Relaxed structures: Co

Films of Co with (001) faces were cut to different thicknesses. Each has the bulk's composition, and bare surfaces. The in-plane lattice was held at the bulk's, and all atoms relaxed.

The (001) surface of Co (Fm-3m), 20.8 Å film, spin-polarized, relaxed in PBEsol (VASP):
12
Lattice="2.4468 0 0 0 2.4468 0 0 0 32.0775" pbc="T T F"
Co 1.223 1.223 6.565
Co 0 0 8.229
Co 1.223 1.223 9.984
Co 0 0 11.706
Co 1.223 1.223 13.441
Co 0 0 15.171
Co 1.223 1.223 16.907
Co 0 0 18.636
Co 1.223 1.223 20.371
Co 0 0 22.094
Co 1.223 1.223 23.849
Co 0 0 25.513
